Relaxed structures: K3Sb

In K3Sb, every Sb atom was replaced by P or Bi. Each began in the structure of K3Sb, and the atoms and the lattice relaxed within its symmetry.

K3P (Fm-3m), unstable to distortion according to a learned potential, relaxed in PBEsol (VASP):
{"group": "Fm-3m", "cell": {"a": 7.859}, "sites": [["K", "4b", 0, 0, 0.5], ["K", "8c", 0.25, 0.25, 0.25], ["P", "4a", 0, 0, 0]]}

K3Bi (Fm-3m), held on the lattice of K3Sb, relaxed in PBEsol (VASP):
{"group": "Fm-3m", "cell": {"a": 8.398}, "sites": [["Bi", "4a", 0, 0, 0], ["K", "4b", 0, 0, 0.5], ["K", "8c", 0.25, 0.25, 0.25]]}
